Relaxed structures: In5P4As

The amount of Pb in In5P4As was varied, by putting it in place of one In atom (site 1 of 5) in cells of 40 and 10 atoms. In each cell the atoms and the lattice relaxed.

In5P4As (R3m), relaxed in LDA (VASP):
{"group": "R3m", "cell": {"a": 4.154, "c": 50.844}, "sites": [["As", "3a", 0, 0, 0.0497], ["In", "3a", 0, 0, 0.2], ["In", "3a", 0, 0, 0.4015], ["In", "3a", 0, 0, 0.5993], ["In", "3a", 0, 0, 0.8007], ["In", "3a", 0, 0, 0.9985], ["P", "3a", 0, 0, 0.2497], ["P", "3a", 0, 0, 0.4512], ["P", "3a", 0, 0, 0.649], ["P", "3a", 0, 0, 0.8504]]}

Pb substituting for In (site 1 of 5) in In5P4As (R3m), 5% Pb, relaxed in LDA (VASP):
{"group": "R3m", "cell": {"a": 8.337, "c": 51.09}, "sites": [["As", "3a", 0, 0, 0.9474], ["As", "9b", 0.0001, 0.5001, 0.9502], ["In", "3a", 0, 0, 0.1982], ["In", "3a", 0, 0, 0.4008], ["In", "3a", 0, 0, 0.5986], ["In", "3a", 0, 0, 0.8011], ["In", "9b", 0.0009, 0.5004, 0.1994], ["In", "9b", 0.0015, 0.5007, 0.0013], ["In", "9b", 0.0024, 0.5012, 0.4016], ["In", "9b", 0.1672, 0.3343, 0.1333], ["In", "9b", 0.1688, 0.3376, 0.931], ["P", "3a", 0, 0, 0.1488], ["P", "3a", 0, 0, 0.3511], ["P", "3a", 0, 0, 0.5491], ["P", "3a", 0, 0, 0.7517], ["P", "9b", 0.0013, 0.5006, 0.1498], ["P", "9b", 0.014, 0.507, 0.3521], ["P", "9b", 0.167, 0.334, 0.0837], ["P", "9b", 0.1676, 0.3353, 0.8816], ["Pb", "3a", 0, 0, 0.0012]]}

Pb substituting for In (site 1 of 5) in In5P4As (R3m), 20% Pb, relaxed in LDA (VASP):
10
Lattice="-4.201 0 0 2.1005 -3.6381 0 2.1005 1.2127 17.3669" pbc="T T T"
As 0 0 2.756
In -2.1 -1.213 3.699
P -2.1 -1.213 6.229
In 0 -2.425 7.038
P 0 -2.425 9.572
In 0 0 10.374
P 0 0 12.914
In 2.1 -1.213 13.71
P 2.1 -1.213 16.252
Pb 0 -2.425 17.317
